Trigonal ScGeBi3Te7 from first principles

The starting structure is that of GeBi4Te7 (P-3m1), with 1/4 of the Bi replaced by Sc in one ordered arrangement.

The geometry is from r2SCAN+rVV10 (VASP, 500 eV cutoff) under symmetry constraints. Single-point runs followed with the hybrid HSE06 (VASP). Values from rev-vdW-DF2 (VASP) follow a separate relaxation.

Computing times, on virtual CPUs of a shared AMD EPYC server
Method | k-points | One run
r2SCAN+rVV10 (VASP) | 7×7×1 | not given
rev-vdW-DF2 (VASP) | 7×7×1 | not given
GLLB-SC (GPAW) | 7×7×1 | 2.8 min on 2 CPUs
HSE06 (VASP) | 4×4×1 | not given
One run is the wall time to compute the 12-atom cell from scratch, at fixed geometry with those k-points, plus any analysis of its bands, orbitals and charges, which differs between methods.

Spin-orbit coupling is left out of the properties listed below, though the crystal holds Bi and Te.

The crystal is trigonal (P3m1). Its primitive cell in fractional coordinates:
a, b, c = 4.304, 4.304, 24.393 Å; α, β, γ = 90°, 90°, 120°
Sc 0.6667 0.3333 0.5835
Ge 0 0 0.9982
Te 0.3333 0.6667 0.9318
Te 0 0 0.5102
Te 0 0 0.7722
Te 0 0 0.2256
Te 0.6667 0.3333 0.068
Te 0.6667 0.3333 0.35
Te 0.3333 0.6667 0.6433
Bi 0.6667 0.3333 0.8436
Bi 0.3333 0.6667 0.4208
Bi 0.3333 0.6667 0.1528

Sc has 6 Te at 2.88 to 3.06 Å; Ge has 6 Te at 2.97 to 3.01 Å; Bi has 6 Te at 3.03 to 3.31 Å.

Property | Method and value
Band gap (eV) | r2SCAN+rVV10 gives 0.98, HSE06 gives 1.18, rev-vdW-DF2 gives 0.68
Formation energy (eV/atom) | r2SCAN+rVV10 gives −0.456, rev-vdW-DF2 gives −0.401
Volume per atom (Å³) | r2SCAN+rVV10 gives 32.62, rev-vdW-DF2 gives 32.42
Harmonic-mean electron mass (m_e) | r2SCAN+rVV10 gives 0.228
Harmonic-mean hole mass (m_e) | r2SCAN+rVV10 gives 0.28, rev-vdW-DF2 gives 0.18

In r2SCAN+rVV10 the valence edge is mainly Te p.